Ta2VPt (P4/mmm)

This crystal was built from Hf2VPt (P4/mmm) by replacing Hf by Ta.

How was it computed?
Structure relaxed by r2SCAN in our DFT code. Relaxed separately: the hybrid HSE06 (our DFT code).

Computing times, on virtual CPUs of a shared AMD EPYC server
Method | k-points | One run
r2SCAN (our DFT code) | 11×11×6 | 27 s on 1 CPU
OFR2 (VASP) | 11×11×6 | not given
r2SCAN+SOC (our DFT code) | 11×11×6 | 45 s on 1 CPU
HSE06 (our DFT code) | 9×9×5 | 37 s on 2 CPUs
RPA@r2SCAN (VASP) | n/a | not given
PBEsol+DMFT (w2dynamics) | 16×16×8 | not given
One run is the wall time to compute the 4-atom cell from scratch, at fixed geometry with those k-points, plus any analysis of its bands, orbitals and charges, which differs between methods. The RPA's time for a cell covers about twenty starts of its program, on the primitive cell and several k-meshes, which count as one run. DMFT's k-points and times are for primitive cells, which can have fewer atoms, and one run covers its bands and all the iterations of its loop.

The plasma energy is the unscreened one, from the bands' slopes on the Fermi surface, which was sampled on a fine grid of its own, and not on the k-mesh. It is not the plasmon's energy, which is shifted by transitions between bands. Among metals that have been measured, Drude fits to optical data mostly come within 10% of such values for simple and noble metals. They are up to about 40% lower for transition metals and their compounds, and lower still for strongly correlated ones. The mean over directions is a root mean square. Spin-orbit coupling can matter with Pt and Ta: in tests on metals with 5d elements, it lowered the plasma energy by 5% typically and 17% at most. The product ρλ of resistivity and mean free path follows from the Fermi surface alone, which was sampled on a fine grid of its own, and not on the k-mesh. It assumes one mean free path λ for all electrons, and gives neither ρ nor λ by itself. The smaller it is, the less resistivity a thin film's or wire's surfaces add. As a guide to real films it is rough: among metals that have been measured, fits to resistivity against thickness match it for some, and are larger for most, at times tenfold. The mean over directions is a harmonic one. Spin-orbit coupling can matter with Pt and Ta: in tests on W and Pt, it raised ρλ by 10 to 25%. HSE06 tends to make a metal's bands too wide and its moments too large, so a GGA is often nearer to measurement.

Where are the atoms?
The crystal is tetragonal (P4/mmm). Its primitive cell in fractional coordinates:
a, b, c = 3.209, 3.209, 6.242 Å; α, β, γ = 90°, 90°, 90°
V 0.5 0.5 0
Ta 0 0 0.2367
Ta 0 0 0.7633
Pt 0.5 0.5 0.5

What does the calculation predict?
Method | Formation energy (eV/atom) | Volume per atom (Å³) | Drude plasma energy (mean over directions), in eV | Resistivity times mean free path, ρλ (mean over directions), in 10⁻¹⁶ Ω m²
r2SCAN | −0.352 | 16.07 | 4.98 | 8.95
HSE06 | −0.427 | 16.00 | n/a | n/a

It has no band gap in r2SCAN, and the states at the Fermi level are mainly Ta d and V d. It has none in HSE06 either. Dynamical mean-field theory (PBEsol+DMFT in w2dynamics; U = 4.9 eV and J = 0.64 eV on V d) describes the paramagnet at 600 K. Such results depend on U and J. The paramagnet is a Fermi liquid. It has a mass enhancement of 1.1 and no large unscreened d moment.

What is known of its stability?
At 0 K, PBEsol in our DFT code finds no imaginary vibration at the zone centre, though the machine-learned potential MACE-MPA-0 finds it unstable, with imaginary vibration in a supercell of 16 atoms (down to 68i cm⁻¹). The RPA's numerical error is about 5 meV per atom in a crystal with a clear gap and 15 in one without, or at times three times that, so it doesn't resolve smaller differences. In RPA@r2SCAN (VASP), at the r2SCAN geometry, this crystal's formation energy from the elements is −0.325 eV/atom.